Hexagonal YZrAl6 from first principles

YZrAl6 was derived from YScAl6 (P-6m2) by replacing Sc by Zr.

Structure relaxed by r2SCAN in our DFT code. Relaxed separately: PBEsol (our DFT code) and the machine-learned potential PET-OMat-S.

Computing times, on virtual CPUs of a shared AMD EPYC server
Method | k-points | One run
r2SCAN (our DFT code) | 7×7×8 | 38 s on 1 CPU
PBEsol (our DFT code) | 7×7×8 | 20 s on 1 CPU
MGGAC (VASP) | 7×7×8 | not given
r2SCAN+SOC (our DFT code) | 7×7×8 | 58 s on 1 CPU
HSE06 (our DFT code) | 6×6×7 | 52 s on 4 CPUs
HISS+SOC (our DFT code) | 6×6×7 | 5.2 min on 12 CPUs
PET-OMat-S | n/a | under 1 s on 1 CPU
One run is the wall time to compute the 8-atom cell from scratch, at fixed geometry with those k-points, plus any analysis of its bands, orbitals and charges, which differs between methods.

The resistivity is only the part that phonons cause in a perfect, ordered crystal, by the Boltzmann equation with harmonic phonons and no thermal expansion. In tests, half of 74 compounds measured 1.1 to 2 times r2SCAN's value, or 1.2 to 2.1 times PBEsol's, in part from their defects. A quarter measured more, carbides often several times as much, and a few about a third less than was computed. The mean over directions is the inverse of the mean conductivity, and is near a polycrystal's value. The density of states is a broadened average over interpolated bands, and can be 20% or more from the value at the Fermi level itself.

The crystal is hexagonal, P-6m2 (No. 187), with a = 6.089 Å, c = 4.545 Å. Its sites are Al 3j (0.1814, 0.3627, 0), 3k (0.0392, 0.5196, 1/2); Zr 1b (0, 0, 1/2); Y 1e (2/3, 1/3, 0).

At 0 K, r2SCAN finds an imaginary vibration in a supercell of 432 atoms, which may only come from too few k-points, though PBEsol finds no imaginary vibration in a supercell of 96 atoms.

Property | r2SCAN | PBEsol | PET-OMat-S
Formation energy (eV/atom) | −0.453 | −0.426 | −0.415
Volume per atom (Å³) | 18.24 | 17.97 | 18.41
Resistivity from phonons at 300 K (mean over directions), in μΩ cm | n/a | 71.1 | n/a
Bulk modulus (GPa) | n/a | 92 | 83
Density of states at E_F (states/eV per atom) | 0.19 | 0.24 | n/a
Highest phonon at Γ (cm⁻¹) | n/a | 337 | 321

It has no band gap in r2SCAN, and the states at the Fermi level are mainly Al p, Zr d and Y d. It has none in HSE06 or HISS+SOC either.